Crystal record: Sb3O4Br (P4/mmm)

This crystal was built from Bi3O4Br (P4/mmm) by replacing Bi by Sb.

We optimised the atoms and lattice with plane-wave r2SCAN in VASP, keeping the symmetry. We then ran G0W0@r2SCAN (VASP) on the result.

Computing times, on virtual CPUs of a shared AMD EPYC server
Method | k-points | One run
r2SCAN (VASP) | 6×6×3 | 2.4 min on 1 CPU
LAK (VASP) | 6×6×3 | 3.8 min on 1 CPU
mTASK (VASP) | 6×6×3 | 1.8 min on 1 CPU
M06 (VASP) | 4×4×2 | 17 min on 2 CPUs
HSE06 (VASP) | 4×4×2 | 4.5 min on 12 CPUs
G0W0@r2SCAN (VASP) | 4×4×2 | 11 min on 16 CPUs
evGW0@r2SCAN (VASP) | 3×3×1 | 6.5 min on 8 CPUs
One run is the wall time to compute the 8-atom cell from scratch, at fixed geometry with those k-points, plus any analysis of its bands, orbitals and charges, which differs between methods. Semilocal runs correct the energies, forces and stresses of HSE06 (VASP) for a coarse k-mesh, and a single run's time leaves them out.

A machine-learned potential finds that this structure, once disturbed, distorts and gains at least 82 meV per atom. The G0W0@r2SCAN k-mesh misses a band edge, which was reached by a step of 0.15 eV along the r2SCAN bands. Spin-orbit coupling is left out of the properties listed below, though the crystal holds Sb. The formation energy's elemental references include the Br2 molecule. Optical values are for the mean permittivity over polarisations, from direct transitions, broadened by 0.1 eV or more, and lack excitons, local fields and phonons. They have a k-mesh of their own (16×16×8), which can leave them a few per cent off. For G0W0@r2SCAN they come from the transitions of r2SCAN, all moved by the difference between the direct gaps, which can jump by a few tenths of an eV where that gap changes its k-point or its bands. The onset of absorption is not the band gap. In tests on known crystals, it was typically 23% too low in PBEsol and 8% too low in r2SCAN.

The crystal is tetragonal (P4/mmm). Its primitive cell in fractional coordinates:
a, b, c = 3.812, 3.812, 9.14 Å; α, β, γ = 90°, 90°, 90°
O 0 0.5 0.1604
O 0 0.5 0.8396
O 0.5 0 0.1604
O 0.5 0 0.8396
Br 0 0 0.5
Sb 0 0 0
Sb 0.5 0.5 0.2729
Sb 0.5 0.5 0.7271

At 0 K, PBEsol in the program VASP finds no imaginary vibration at the zone centre, though the machine-learned potential MACE-MPA-0 finds it unstable, with imaginary vibration at the zone centre (down to 40i cm⁻¹).

Method | Band gap (eV) | Formation energy (eV/atom) | Volume per atom (Å³) | Onset of strong absorption (10 per μm), in eV
r2SCAN | 0.94 | −1.225 | 16.60 | 2.77
G0W0@r2SCAN | 1.35 | n/a | n/a | 3.23

In r2SCAN the gap is indirect; the valence edge is mainly O p and Sb s; the conduction edge is mainly Sb p. The self-consistent evGW0@r2SCAN in the program VASP gives a band gap of 1.40 eV. M06 typically makes a semiconductor's gap 0.5 eV too wide. The hybrid M06 in the program VASP disagrees on the band gap, giving 2.27 eV. Local-orbital PBEsol+D3 in the program SIESTA disagrees on the band gap, giving 0.20 eV.